Relaxed structures: MnIn2O4

One point defect at a time was put into MnIn2O4: Mn vacancy; In-on-Mn antisite; Mn-on-In antisite. The perfect cell has 28 atoms. Its lattice was held, and the atoms relaxed.

A neutral Mn vacancy in MnIn2O4 (Fd-3m), 28-atom cell, spin-polarized, relaxed in PBEsol (VASP):
{"group": "P-4m2", "cell": {"a": 6.373, "c": 9.013}, "sites": [["In", "4j", 0, 0.2491, 0.878], ["In", "4k", 0.2468, 0.5, 0.6242], ["Mn", "1b", 0.5, 0.5, 0], ["Mn", "2g", 0, 0.5, 0.2519], ["O", "4j", 0, 0.2402, 0.1163], ["O", "4j", 0, 0.2822, 0.652], ["O", "4k", 0.2556, 0.5, 0.8935], ["O", "4k", 0.2671, 0.5, 0.3787]]}

A neutral In-on-Mn antisite in MnIn2O4 (Fd-3m), 28-atom cell, spin-polarized, relaxed in PBEsol (VASP):
{"group": "P-4m2", "cell": {"a": 6.373, "c": 9.013}, "sites": [["In", "1d", 0, 0, 0.5], ["In", "4j", 0, 0.2517, 0.8787], ["In", "4k", 0.2543, 0.5, 0.6275], ["Mn", "1b", 0.5, 0.5, 0], ["Mn", "2g", 0, 0.5, 0.2492], ["O", "4j", 0, 0.2344, 0.1199], ["O", "4j", 0, 0.2697, 0.6355], ["O", "4k", 0.2365, 0.5, 0.8692], ["O", "4k", 0.2621, 0.5, 0.3835]]}

A neutral Mn-on-In antisite in MnIn2O4 (Fd-3m), 28-atom cell, spin-polarized, relaxed in PBEsol (VASP):
28
Lattice="0 -4.5066 -4.5066 0 -4.5066 4.5066 -9.0133 0 0" pbc="T T T"
O -5.572 -3.468 -3.467
O -3.429 -5.558 -3.384
In -3.389 -3.378 -3.378
O -1.204 -3.293 -3.291
O -5.691 -5.724 -1.186
O -3.355 -3.105 -1.16
In -7.892 -5.636 -1.122
O -1.083 -5.547 -1.062
O -7.963 -3.422 -1.065
In -1.156 -3.343 -1.109
O -5.376 -1.116 -1.092
Mn -3.382 -1.132 -1.127
Mn -4.475 -4.486 -0.025
Mn -0.058 -0.008 0.006
O -7.979 -5.575 1.087
In -1.182 -5.606 1.141
In -7.891 -3.381 1.13
O -1.071 -3.426 1.071
In -5.593 -1.155 1.119
O -3.347 -5.702 1.151
O -5.701 -3.335 1.187
O -7.809 -1.188 1.175
Mn -6.718 -6.757 2.253
Mn -2.291 -2.276 2.276
O -7.823 -3.342 3.324
O -1.396 -5.649 3.351
O -3.411 -3.654 3.414
In -5.615 -3.421 3.364
